Relaxed structures: CaC2

In CaC2, one C atom in 48 (4-fold site) was replaced by Si or Ge. All runs used one cell of 72 atoms, in which the atoms and the lattice relaxed.

Si substituting for C (4-fold site) in CaC2 (C2/m), 1 in 48, relaxed in HSE06:
72
Lattice="-5.8445 5.7629 7.0807 -5.8445 -5.7629 7.0807 8.6704 5.7629 7.0378" pbc="T T T"
C 2.015 1.78 3.117
C -1.719 0 3.209
C 2.975 1.989 3.885
C -0.884 0 4.134
Ca -3.112 3.81 5.255
Ca 4.127 3.85 5.266
Ca -3.232 0 5.44
Ca 0.458 1.935 5.351
C 1.951 3.85 6.613
C -5.341 -3.85 6.712
C -1.717 -1.946 6.707
C -5.397 0 6.74
C -1.717 1.946 6.707
C -5.341 3.85 6.712
C 0.964 0 7.425
C 4.593 5.763 7.432
C -2.687 -1.909 7.492
C -2.687 1.909 7.492
C 1.028 3.814 7.451
Si -3.086 5.763 7.549
Ca -4.861 -1.945 8.846
Ca -1.236 0 8.792
Ca -4.861 1.945 8.846
Ca 2.382 1.912 8.777
Ca -1.129 3.803 8.793
Ca 5.934 3.824 8.76
Ca 2.401 5.763 8.783
Ca -5.362 5.763 9.072
C -7.386 -1.947 10.138
C -7.386 1.947 10.138
C -0.059 1.874 10.136
C 3.517 3.821 10.119
C -0.074 5.763 10.144
C 3.517 7.705 10.119
C -3.752 0 10.157
C -3.829 3.983 10.197
C -6.507 -1.954 11.02
C -2.849 0 11.014
C -6.507 1.954 11.02
C -2.87 3.774 10.966
C 0.788 5.763 11.044
C 0.784 1.934 11.05
C 4.334 3.874 11.057
C 4.334 7.652 11.057
Ca -1.717 1.913 12.346
Ca -8.956 1.953 12.336
Ca -1.768 5.763 12.303
Ca -5.4 0 12.408
Ca 1.917 0 12.385
Ca -5.387 3.828 12.431
Ca 1.898 3.839 12.408
Ca 1.898 7.687 12.408
C -7.533 0 13.723
C -0.296 0 13.71
C -3.893 1.913 13.694
C -0.332 3.85 13.688
C -3.933 5.763 13.693
C -0.332 7.676 13.688
C -4.816 1.949 14.532
C 2.354 1.894 14.535
C -1.28 3.854 14.5
C -1.28 7.671 14.5
C 2.354 9.632 14.535
C 2.31 5.763 14.569
Ca 0.089 1.939 15.841
Ca -6.973 1.96 15.873
Ca -3.463 3.851 15.858
Ca 0.128 5.763 15.855
C -5.903 3.889 17.217
C -2.343 5.763 17.192
C -5.061 3.829 18.131
C -1.471 5.763 18.08

Si substituting for C (4-fold site) in CaC2 (C2/m), 1 in 48, relaxed in PBEsol:
72
Lattice="-5.7459 5.6633 7.0516 -5.7459 -5.6633 7.0516 8.4974 5.6633 6.9869" pbc="T T T"
C 1.983 1.713 3.04
C -1.737 0 3.211
C 2.91 1.951 3.858
C -0.896 0 4.146
Ca -2.992 3.751 5.217
Ca 4.067 3.777 5.225
Ca 0.488 1.899 5.309
Ca -3.173 0 5.442
C 1.916 3.777 6.563
C -5.147 -3.882 6.73
C -1.668 -1.922 6.658
C -5.315 0 6.714
C -1.668 1.922 6.658
C -5.147 3.882 6.73
C 0.936 0 7.406
C 0.993 3.765 7.418
C 4.49 5.663 7.398
C -2.643 -1.864 7.451
C -2.643 1.864 7.451
Si -3.212 5.663 7.457
Ca 2.287 1.882 8.735
Ca 5.783 3.749 8.691
Ca -1.172 3.777 8.706
Ca 2.318 5.663 8.748
Ca -4.793 -1.913 8.807
Ca -1.246 0 8.763
Ca -4.793 1.913 8.807
Ca -5.35 5.663 9.05
C -7.25 -1.918 10.071
C -3.706 0 10.102
C -7.25 1.918 10.071
C -0.085 1.874 10.07
C 3.433 3.748 10.059
C -3.763 3.951 10.092
C -0.088 5.663 10.081
C 3.433 7.578 10.059
C -2.836 3.713 10.909
C -6.377 -1.914 10.974
C -2.811 0 10.983
C -6.377 1.914 10.974
C 0.754 1.896 11.005
C 4.234 3.797 11.025
C 0.765 5.663 11.003
C 4.234 7.53 11.025
Ca -1.727 5.663 12.226
Ca 1.889 0 12.31
Ca -8.738 1.913 12.269
Ca -1.679 1.886 12.276
Ca -5.319 0 12.385
Ca -5.258 3.765 12.361
Ca 1.866 3.763 12.36
Ca 1.866 7.564 12.36
C -0.3 0 13.63
C -3.83 1.887 13.615
C -0.355 3.791 13.601
C -3.876 5.663 13.614
C -0.355 7.536 13.601
C -7.481 0 13.679
C 2.309 1.87 14.436
C -1.294 3.793 14.439
C -1.294 7.533 14.439
C 2.309 9.457 14.436
C -4.753 1.898 14.47
C 2.225 5.663 14.514
Ca 0.037 1.914 15.743
Ca -6.918 1.887 15.758
Ca -3.459 3.781 15.787
Ca 0.067 5.663 15.775
C -5.831 3.789 17.122
C -2.341 5.663 17.104
C -1.451 5.663 17.99
C -4.992 3.767 18.056

Si substituting for C (4-fold site) in CaC2 (C2/m), 1 in 48, relaxed in r2SCAN:
72
Lattice="-5.8303 5.7469 7.0927 -5.8303 -5.7469 7.0927 8.6384 5.7469 7.0409" pbc="T T T"
C 2.008 1.775 3.111
C -1.718 0 3.213
C 2.966 1.983 3.888
C -0.882 0 4.141
Ca -3.095 3.798 5.259
Ca 4.121 3.839 5.27
Ca 0.465 1.929 5.352
Ca -3.216 0 5.452
C 1.938 3.838 6.615
C -5.326 -3.845 6.722
C -1.715 -1.945 6.71
C -5.389 0 6.745
C -1.715 1.945 6.71
C -5.326 3.845 6.722
C 0.96 0 7.441
C 4.575 5.747 7.446
C -2.679 -1.9 7.506
C -2.679 1.9 7.506
C 1.022 3.805 7.466
Si -3.09 5.747 7.549
Ca -1.247 0 8.807
Ca 2.357 1.906 8.79
Ca -1.141 3.792 8.805
Ca 5.899 3.812 8.769
Ca 2.377 5.747 8.796
Ca -4.86 -1.939 8.86
Ca -4.86 1.939 8.86
Ca -5.357 5.747 9.08
C -0.068 1.871 10.148
C 3.496 3.809 10.13
C 3.496 7.684 10.13
C -7.37 -1.942 10.154
C -3.747 0 10.169
C -7.37 1.942 10.154
C -3.823 3.972 10.204
C -0.083 5.747 10.156
C -6.488 -1.944 11.039
C -2.844 0 11.032
C -6.488 1.944 11.039
C -2.865 3.764 10.981
C 0.776 1.927 11.066
C 4.315 3.865 11.071
C 0.781 5.747 11.057
C 4.315 7.629 11.071
Ca -1.76 5.747 12.316
Ca -5.373 0 12.424
Ca 1.912 0 12.397
Ca -8.925 1.949 12.352
Ca -1.709 1.908 12.363
Ca -5.366 3.818 12.444
Ca 1.893 3.828 12.423
Ca 1.893 7.666 12.423
C -7.512 0 13.736
C -0.308 0 13.721
C -3.893 1.908 13.708
C -0.346 3.843 13.698
C -3.932 5.747 13.705
C -0.346 7.651 13.698
C -1.283 3.845 14.526
C -1.283 7.649 14.526
C -4.808 1.942 14.559
C 2.336 1.893 14.553
C 2.296 5.747 14.593
C 2.336 9.601 14.553
Ca 0.068 1.934 15.862
Ca -6.972 1.955 15.898
Ca -3.473 3.841 15.882
Ca 0.109 5.747 15.877
C -5.898 3.876 17.241
C -2.351 5.747 17.217
C -1.472 5.747 18.103
C -5.054 3.82 18.159

Ge substituting for C (4-fold site) in CaC2 (C2/m), 1 in 48, relaxed in PBEsol:
72
Lattice="-5.7621 5.6722 7.0346 -5.7621 -5.6722 7.0346 8.5337 5.6722 6.9799" pbc="T T T"
Ca 0.388 0 1.981
C 1.978 1.721 3.054
C -1.743 0 3.208
C 2.934 1.955 3.838
C -0.899 0 4.14
Ca -3.024 3.749 5.213
Ca 4.09 3.785 5.213
Ca 0.482 1.901 5.299
Ca -3.184 0 5.432
C 1.935 3.786 6.545
C -5.222 -3.826 6.69
C -1.673 -1.925 6.652
C -5.329 0 6.702
C -1.673 1.925 6.652
C -5.222 3.826 6.69
C -2.653 -1.873 7.439
C 0.944 0 7.381
C -2.653 1.873 7.439
C 1.013 3.759 7.401
C 4.511 5.672 7.383
Ge -3.168 5.672 7.513
Ca -1.243 0 8.732
Ca 2.312 1.881 8.716
Ca -1.131 3.752 8.715
Ca 5.801 3.757 8.688
Ca 2.337 5.672 8.725
Ca -4.809 -1.918 8.788
Ca -4.809 1.918 8.788
C 3.449 3.756 10.041
C 3.449 7.588 10.041
C -7.284 -1.919 10.057
C -3.708 0 10.075
C -0.067 1.849 10.052
C -7.284 1.919 10.057
C -3.785 3.951 10.089
C -0.078 5.672 10.062
C -2.804 0 10.946
C -2.828 3.717 10.873
C -6.4 -1.916 10.951
C -6.4 1.916 10.951
C 0.774 1.904 10.983
C 4.258 3.81 11.001
C 0.782 5.672 10.977
C 4.258 7.534 11.001
Ca -8.786 1.923 12.248
Ca -1.672 1.887 12.248
Ca -1.727 5.672 12.198
Ca -5.302 0 12.333
Ca 1.904 0 12.293
Ca -5.28 3.771 12.334
Ca 1.882 3.775 12.332
Ca 1.882 7.569 12.332
C -7.424 0 13.642
C -0.293 0 13.601
C -3.827 1.887 13.58
C -0.344 3.798 13.571
C -3.873 5.672 13.584
C -0.344 7.547 13.571
C -4.749 1.913 14.436
C 2.295 1.877 14.424
C -1.286 3.799 14.406
C -1.286 7.545 14.406
C 2.295 9.467 14.424
C 2.241 5.672 14.489
Ca -6.893 1.92 15.749
Ca 0.039 1.916 15.723
Ca 0.079 5.672 15.746
Ca -3.45 3.791 15.75
C -5.829 3.824 17.087
C -2.33 5.672 17.072
C -4.988 3.769 18.017
C -1.448 5.672 17.965

Ge substituting for C (4-fold site) in CaC2 (C2/m), 1 in 48, relaxed in r2SCAN:
72
Lattice="-5.8346 5.7522 7.0965 -5.8346 -5.7522 7.0965 8.6425 5.7522 7.0426" pbc="T T T"
C 2 1.786 3.129
C -1.723 0 3.218
C 2.974 1.987 3.887
C -0.887 0 4.147
Ca -3.106 3.796 5.258
Ca 4.125 3.843 5.271
Ca 0.459 1.932 5.354
Ca -3.221 0 5.457
C 1.938 3.845 6.615
C -5.347 -3.833 6.719
C -1.72 -1.947 6.715
C -1.72 1.947 6.715
C -5.347 3.833 6.719
C -5.394 0 6.752
C 0.96 0 7.438
C 4.576 5.752 7.447
C -2.685 -1.905 7.51
C -2.685 1.905 7.51
C 1.026 3.804 7.47
Ge -3.09 5.752 7.584
Ca -1.249 0 8.803
Ca 2.361 1.906 8.79
Ca -1.129 3.78 8.824
Ca 5.899 3.818 8.773
Ca 2.378 5.752 8.796
Ca -4.867 -1.942 8.864
Ca -4.867 1.942 8.864
Ca -5.362 5.752 9.088
C 3.495 3.812 10.132
C 3.495 7.692 10.132
C -7.382 -1.946 10.162
C -3.745 0 10.168
C -7.382 1.946 10.162
C -0.064 1.858 10.153
C -3.835 3.966 10.225
C -0.084 5.752 10.159
C -6.494 -1.943 11.041
C -2.842 0 11.03
C -6.494 1.943 11.041
C -2.86 3.765 10.983
C 0.779 1.931 11.071
C 4.314 3.875 11.073
C 0.782 5.752 11.059
C 4.314 7.63 11.073
Ca -1.762 5.752 12.32
Ca -5.356 0 12.413
Ca 1.91 0 12.405
Ca -1.71 1.909 12.368
Ca -8.941 1.957 12.354
Ca 1.892 3.833 12.427
Ca 1.892 7.671 12.427
Ca -5.376 3.82 12.451
C -7.479 0 13.714
C -0.312 0 13.725
C -3.897 1.908 13.712
C -0.349 3.847 13.701
C -3.934 5.752 13.709
C -0.349 7.658 13.701
C -1.283 3.848 14.533
C -1.283 7.656 14.533
C -4.809 1.948 14.566
C 2.329 1.893 14.563
C 2.293 5.752 14.6
C 2.329 9.611 14.563
Ca 0.064 1.934 15.87
Ca -6.964 1.972 15.92
Ca -3.474 3.846 15.887
Ca 0.106 5.752 15.885
C -5.898 3.894 17.249
C -2.355 5.752 17.224
C -1.48 5.752 18.114
C -5.056 3.821 18.167
